Computed properties of TiTaMo2O6 (R3)

This crystal was built from TiVMo2O6 (R3) by replacing V by Ta.

Method
VASP relaxed the cell in r2SCAN, with PBE PAW potentials (O, Ti_sv, Mo_sv, Ta_pv), a 520 eV cutoff, Gaussian smearing of 0.1 eV.

Computing times, on virtual CPUs of a shared Intel Xeon server
Method | k-points | One run
r2SCAN (VASP) | 8×8×8 | not given
r2SCAN (GPAW) | 8×8×8 | 7.1 min on 8 CPUs
r2SCAN-L (VASP) | 8×8×8 | not given
PBEsol+DMFT (w2dynamics) | 8×8×8 | not given
One run is the wall time to compute the 10-atom cell from scratch, at fixed geometry with those k-points, plus any analysis of its bands, orbitals and charges, which differs between methods. DMFT's k-points and times are for primitive cells, which can have fewer atoms, and one run covers its bands and all the iterations of its loop.

The density of states is a broadened average over interpolated bands, and can be 20% or more from the value at the Fermi level itself. A review of the runs doubts the density of states, formation energy and volume per atom from r2SCAN (VASP) and r2SCAN-L (VASP), as a missing or small moment may come from starting with too little spin, or none.

Structure
The crystal is trigonal (R3). Its primitive cell in extended XYZ format, in Å:
10
Lattice="-5.3326 -1.3994 2.4238 -5.3326 2.7988 0 -5.3326 -1.3994 -2.4238" pbc="T T T"
O -9.627 0.015 -1.59
O -9.627 1.369 0.808
O -9.627 -1.384 0.781
O -6.91 1.42 -0.793
O -6.91 -0.023 1.626
O -6.91 -1.397 -0.833
Ti -0.186 0 0
Ta -8.189 0 0
Mo -10.992 0 0
Mo -2.998 0 0

Properties
Property | r2SCAN
Formation energy (eV/atom) | −2.254
Volume per atom (Å³) | 10.85
Density of states at E_F (states/eV per atom) | 0.72

It has no band gap in r2SCAN. The machine-learned potential PET-OMat-S has no result, as it relaxes the crystal to another structure. Dynamical mean-field theory (PBEsol+DMFT in w2dynamics; U = 3.7 eV and J = 0.53 eV on Mo d; U = 4.6 eV and J = 0.57 eV on Ti d; a static U of 8 eV on O p) describes the paramagnet at 600 K. Such results depend on U and J, and some true Mott insulators stay metals. The paramagnet is a bad metal, in which d electrons of Mo scatter too strongly to form quasiparticles, so it has no mass enhancement. It has unscreened d moments of up to 1.4 μB. These are doubtful, since the loop parted the Mo sites' d counts by 0.3 electrons, which may be an artefact of its fixed density.